Monoclinic SnReS2Se2 from first principles

SnReS2Se2 was modelled from SnMoS2Se2 (C2/m; itself made from SnS2 by substitution) by replacing Mo by Re.

Structure relaxed by r2SCAN+rVV10 in our DFT code. Also run on that structure: the hybrid HSE06 (our DFT code) and LDA (VASP). Relaxed separately: rVV10 (our DFT code).

Computing times, on virtual CPUs of a shared AMD EPYC server
Method | k-points | One run
r2SCAN+rVV10 (our DFT code) | 10×7×10 | 2 min on 2 CPUs
r2SCAN+rVV10 (VASP) | 10×7×10 | not given
rVV10 (our DFT code) | 10×7×10 | 86 s on 2 CPUs
LDA (VASP) | 10×7×10 | not given
r2SCAN+rVV10 (our DFT code, second run) | 10×7×10 | 1.9 min on 2 CPUs
mBEEF (VASP) | 10×7×10 | not given
HSE06 (our DFT code) | 8×6×8 | 89 s on 12 CPUs
One run is the wall time to compute the 6-atom cell from scratch, at fixed geometry with those k-points, plus any analysis of its bands, orbitals and charges, which differs between methods.

A machine-learned potential finds that this structure, once disturbed, distorts and gains at least 44 meV per atom. r2SCAN+rVV10 tends to overstate a metal's moments. The formation energy's elemental references include the S8 molecule. HSE06 tends to make a metal's bands too wide and its moments too large, so a GGA is often nearer to measurement. The density of states is a broadened average over interpolated bands, and can be 20% or more from the value at the Fermi level itself. Bulk SnReS2Se2 was computed with parallel spins. At its relaxed geometry under rVV10, the lower of two antiparallel starts ends within 15 meV per magnetic atom, so the true order is left open. That test may not hold for r2SCAN+rVV10, which finds much larger moments.

Property | r2SCAN+rVV10 | HSE06 | rVV10 | LDA
Formation energy (eV/atom) | −0.350 | n/a | −0.260 | n/a
Spin moment per atom (μB) | 0.43 | 0.46 | 0.20 | 0.12
Volume per atom (Å³) | 23.25 | n/a | 23.33 | n/a
Density of states at E_F (states/eV per atom) | 0.32 | 0.15 | 0.65 | 0.83

It has no band gap in r2SCAN+rVV10, and the states at the Fermi level are mainly Se p and Re d. It has none in HSE06 either.

{"space_group": "C2/m (No. 12)", "abc_angstrom": [13.282, 3.633, 6.482], "angles": [90, 116.86, 90], "sites": [["S", "4i", 0.6099, 0, 0.2553], ["Se", "4i", 0.1314, 0, 0.8125], ["Re", "2a", 0, 0, 0], ["Sn", "2d", 0, 0.5, 0.5]]}